Relaxed structures: TiCrCl6

In a sheet of TiCrCl6, a fraction x of the Cl atoms was replaced by Br. Every composition used one cell of 8 atoms with 6 of these sites, and the atoms and the in-plane lattice relaxed.

A sheet of TiCrCl6, spin-polarized, relaxed in PBEsol (Quantum ESPRESSO):
8
Lattice="6.0968 0 0 -3.0484 5.28 0 0 0 15.7104" pbc="T T F"
Cl 1.093 1.94 6.505
Cl -1.914 3.364 6.505
Cl 0.822 5.256 6.505
Ti 3.048 1.76 7.856
Cr 0 3.52 7.856
Cl -1.093 1.94 9.206
Cl 1.914 3.364 9.206
Cl -0.822 5.256 9.206

A sheet of TiCrBr2Cl4, spin-polarized, relaxed in PBEsol (Quantum ESPRESSO):
8
Lattice="6.1957 -0.0197 0 -3.1149 5.3952 0 0 0 15.7781" pbc="T T F"
Br 1.09 1.943 6.379
Cl -1.948 3.456 6.554
Cl 0.797 5.373 6.583
Ti 3.132 1.808 7.889
Cr -0.012 3.59 7.889
Cl -1.096 1.98 9.224
Cl 1.936 3.399 9.195
Br -0.887 5.368 9.399

A sheet of TiCrBr3Cl3, spin-polarized, relaxed in PBEsol (Quantum ESPRESSO):
8
Lattice="6.3417 0.005 0 -3.1664 5.3059 0 0 0 15.8067" pbc="T T F"
Br 1.083 1.878 6.391
Cl 3.946 0.007 6.552
Cl -2.002 3.377 6.587
Ti 3.184 1.86 7.88
Cr 0.009 3.558 7.893
Cl 2.053 3.419 9.169
Br -1.039 1.828 9.348
Br 2.292 0.004 9.405

A sheet of TiCrBr5Cl, spin-polarized, relaxed in PBEsol (Quantum ESPRESSO):
8
Lattice="6.3694 -0.0625 0 -3.239 5.5651 0 0 0 15.8638" pbc="T T F"
Br 0.79 5.513 6.448
Br 1.106 2.023 6.457
Cl -1.999 3.48 6.604
Ti 3.165 1.842 7.91
Cr -0.053 3.687 7.926
Br 2.006 3.577 9.347
Br -1.133 1.989 9.402
Br -0.969 5.527 9.36

A sheet of TiCrBr6, spin-polarized, relaxed in PBEsol (Quantum ESPRESSO):
8
Lattice="6.4347 0 0 -3.2173 5.5726 0 0 0 15.8923" pbc="T T F"
Br 1.142 2.023 6.497
Br -2.036 3.572 6.497
Br 0.894 5.55 6.497
Ti 3.217 1.858 7.946
Cr 0 3.715 7.946
Br -1.142 2.023 9.396
Br 2.036 3.572 9.396
Br -0.894 5.55 9.396
